Relaxed structures: Hg2SnSiAs4

Biaxial strain was applied to Hg2SnSiAs4 in the (001) plane. Positive strain is tensile. The atoms and the rest of the lattice relaxed, so that the only stress is the imposed one.

Hg2SnSiAs4 (I-4), relaxed in SG4 (VASP):
{"group": "I-4", "cell": {"a": 5.987, "c": 11.546}, "sites": [["As", "8g", 0.2303, 0.731, 0.1334], ["Hg", "2a", 0, 0, 0], ["Hg", "2d", 0, 0.5, 0.75], ["Si", "2c", 0, 0.5, 0.25], ["Sn", "2b", 0, 0, 0.5]]}

Hg2SnSiAs4 (I-4), -1% biaxial strain in the (001) plane, relaxed in r2SCAN (our DFT code):
{"group": "I-4", "cell": {"a": 5.964, "c": 11.71}, "sites": [["As", "8g", 0.2289, 0.2698, 0.3667], ["Hg", "2a", 0, 0, 0], ["Hg", "2d", 0, 0.5, 0.75], ["Si", "2c", 0, 0.5, 0.25], ["Sn", "2b", 0, 0, 0.5]]}

Hg2SnSiAs4 (I-4), -1% biaxial strain in the (001) plane, relaxed in PBEsol (our DFT code):
{"group": "I-4", "cell": {"a": 5.926, "c": 11.717}, "sites": [["As", "8g", 0.2304, 0.7322, 0.1333], ["Hg", "2a", 0, 0, 0], ["Hg", "2d", 0, 0.5, 0.75], ["Si", "2c", 0, 0.5, 0.25], ["Sn", "2b", 0, 0, 0.5]]}

Hg2SnSiAs4 (I-4), -1% biaxial strain in the (001) plane, relaxed in SG4 (VASP):
{"group": "I-4", "cell": {"a": 5.927, "c": 11.693}, "sites": [["As", "8g", 0.2303, 0.7315, 0.1334], ["Hg", "2a", 0, 0, 0], ["Hg", "2d", 0, 0.5, 0.75], ["Si", "2c", 0, 0.5, 0.25], ["Sn", "2b", 0, 0, 0.5]]}

Hg2SnSiAs4 (I-4), -1% biaxial strain in the (001) plane, relaxed in LDA (VASP):
{"group": "I-4", "cell": {"a": 5.884, "c": 11.667}, "sites": [["As", "8g", 0.231, 0.7328, 0.1331], ["Hg", "2a", 0, 0, 0], ["Hg", "2d", 0, 0.5, 0.75], ["Si", "2c", 0, 0.5, 0.25], ["Sn", "2b", 0, 0, 0.5]]}

Hg2SnSiAs4 (I-4), -1% biaxial strain in the (001) plane, relaxed in r2SCAN+rVV10 (our DFT code):
{"group": "I-4", "cell": {"a": 5.936, "c": 11.657}, "sites": [["As", "8g", 0.2295, 0.2697, 0.3668], ["Hg", "2a", 0, 0, 0], ["Hg", "2d", 0, 0.5, 0.75], ["Si", "2c", 0, 0.5, 0.25], ["Sn", "2b", 0, 0, 0.5]]}

Hg2SnSiAs4 (I-4), +1% biaxial strain in the (001) plane, relaxed in r2SCAN (our DFT code):
{"group": "I-4", "cell": {"a": 6.085, "c": 11.434}, "sites": [["As", "8g", 0.2277, 0.2699, 0.3667], ["Hg", "2a", 0, 0, 0], ["Hg", "2d", 0, 0.5, 0.75], ["Si", "2c", 0, 0.5, 0.25], ["Sn", "2b", 0, 0, 0.5]]}

Hg2SnSiAs4 (I-4), +1% biaxial strain in the (001) plane, relaxed in PBEsol (our DFT code):
{"group": "I-4", "cell": {"a": 6.046, "c": 11.431}, "sites": [["As", "8g", 0.2304, 0.7311, 0.1334], ["Hg", "2a", 0, 0, 0], ["Hg", "2d", 0, 0.5, 0.75], ["Si", "2c", 0, 0.5, 0.25], ["Sn", "2b", 0, 0, 0.5]]}

Hg2SnSiAs4 (I-4), +1% biaxial strain in the (001) plane, relaxed in SG4 (VASP):
{"group": "I-4", "cell": {"a": 6.047, "c": 11.398}, "sites": [["As", "8g", 0.2303, 0.7305, 0.1335], ["Hg", "2a", 0, 0, 0], ["Hg", "2d", 0, 0.5, 0.75], ["Si", "2c", 0, 0.5, 0.25], ["Sn", "2b", 0, 0, 0.5]]}

Hg2SnSiAs4 (I-4), +1% biaxial strain in the (001) plane, relaxed in LDA (VASP):
{"group": "I-4", "cell": {"a": 6.002, "c": 11.378}, "sites": [["As", "8g", 0.231, 0.7319, 0.1331], ["Hg", "2a", 0, 0, 0], ["Hg", "2d", 0, 0.5, 0.75], ["Si", "2c", 0, 0.5, 0.25], ["Sn", "2b", 0, 0, 0.5]]}

Hg2SnSiAs4 (I-4), +1% biaxial strain in the (001) plane, relaxed in r2SCAN+rVV10 (our DFT code):
{"group": "I-4", "cell": {"a": 6.056, "c": 11.372}, "sites": [["As", "8g", 0.2284, 0.2698, 0.3667], ["Hg", "2a", 0, 0, 0], ["Hg", "2d", 0, 0.5, 0.75], ["Si", "2c", 0, 0.5, 0.25], ["Sn", "2b", 0, 0, 0.5]]}

Hg2SnSiAs4 (I-4), +2% biaxial strain in the (001) plane, relaxed in r2SCAN (our DFT code):
{"group": "I-4", "cell": {"a": 6.145, "c": 11.292}, "sites": [["As", "8g", 0.227, 0.27, 0.3667], ["Hg", "2a", 0, 0, 0], ["Hg", "2d", 0, 0.5, 0.75], ["Si", "2c", 0, 0.5, 0.25], ["Sn", "2b", 0, 0, 0.5]]}

Hg2SnSiAs4 (I-4), +2% biaxial strain in the (001) plane, relaxed in PBEsol (our DFT code):
{"group": "I-4", "cell": {"a": 6.105, "c": 11.284}, "sites": [["As", "8g", 0.2303, 0.7305, 0.1334], ["Hg", "2a", 0, 0, 0], ["Hg", "2d", 0, 0.5, 0.75], ["Si", "2c", 0, 0.5, 0.25], ["Sn", "2b", 0, 0, 0.5]]}

Hg2SnSiAs4 (I-4), +2% biaxial strain in the (001) plane, relaxed in SG4 (VASP):
{"group": "I-4", "cell": {"a": 6.107, "c": 11.246}, "sites": [["As", "8g", 0.2299, 0.2698, 0.3665], ["Hg", "2a", 0, 0, 0], ["Hg", "2d", 0, 0.5, 0.75], ["Si", "2c", 0, 0.5, 0.25], ["Sn", "2b", 0, 0, 0.5]]}

Hg2SnSiAs4 (I-4), +2% biaxial strain in the (001) plane, relaxed in LDA (VASP):
{"group": "I-4", "cell": {"a": 6.062, "c": 11.23}, "sites": [["As", "8g", 0.231, 0.7314, 0.1332], ["Hg", "2a", 0, 0, 0], ["Hg", "2d", 0, 0.5, 0.75], ["Si", "2c", 0, 0.5, 0.25], ["Sn", "2b", 0, 0, 0.5]]}

Hg2SnSiAs4 (I-4), +2% biaxial strain in the (001) plane, relaxed in r2SCAN+rVV10 (our DFT code):
{"group": "I-4", "cell": {"a": 6.116, "c": 11.224}, "sites": [["As", "8g", 0.2277, 0.2698, 0.3667], ["Hg", "2a", 0, 0, 0], ["Hg", "2d", 0, 0.5, 0.75], ["Si", "2c", 0, 0.5, 0.25], ["Sn", "2b", 0, 0, 0.5]]}

Hg2SnSiAs4 (I-4), +2% biaxial strain in the (001) plane, other dimensions held, relaxed in r2SCAN (our DFT code):
{"group": "I-4", "cell": {"a": 6.145, "c": 11.574}, "sites": [["As", "8g", 0.227, 0.2701, 0.3667], ["Hg", "2a", 0, 0, 0], ["Hg", "2d", 0, 0.5, 0.75], ["Si", "2c", 0, 0.5, 0.25], ["Sn", "2b", 0, 0, 0.5]]}

Hg2SnSiAs4 (I-4), +2% biaxial strain in the (001) plane, other dimensions held, relaxed in PBEsol (our DFT code):
{"group": "I-4", "cell": {"a": 6.105, "c": 11.574}, "sites": [["As", "8g", 0.2302, 0.7306, 0.1333], ["Hg", "2a", 0, 0, 0], ["Hg", "2d", 0, 0.5, 0.75], ["Si", "2c", 0, 0.5, 0.25], ["Sn", "2b", 0, 0, 0.5]]}

Hg2SnSiAs4 (I-4), +2% biaxial strain in the (001) plane, other dimensions held, relaxed in SG4 (VASP):
{"group": "I-4", "cell": {"a": 6.107, "c": 11.546}, "sites": [["As", "8g", 0.2299, 0.2699, 0.3666], ["Hg", "2a", 0, 0, 0], ["Hg", "2d", 0, 0.5, 0.75], ["Si", "2c", 0, 0.5, 0.25], ["Sn", "2b", 0, 0, 0.5]]}

Hg2SnSiAs4 (I-4), +2% biaxial strain in the (001) plane, other dimensions held, relaxed in LDA (VASP):
{"group": "I-4", "cell": {"a": 6.062, "c": 11.522}, "sites": [["As", "8g", 0.2309, 0.7316, 0.1331], ["Hg", "2a", 0, 0, 0], ["Hg", "2d", 0, 0.5, 0.75], ["Si", "2c", 0, 0.5, 0.25], ["Sn", "2b", 0, 0, 0.5]]}

Hg2SnSiAs4 (I-4), +2% biaxial strain in the (001) plane, other dimensions held, relaxed in r2SCAN+rVV10 (our DFT code):
{"group": "I-4", "cell": {"a": 6.116, "c": 11.517}, "sites": [["As", "8g", 0.2278, 0.2699, 0.3667], ["Hg", "2a", 0, 0, 0], ["Hg", "2d", 0, 0.5, 0.75], ["Si", "2c", 0, 0.5, 0.25], ["Sn", "2b", 0, 0, 0.5]]}
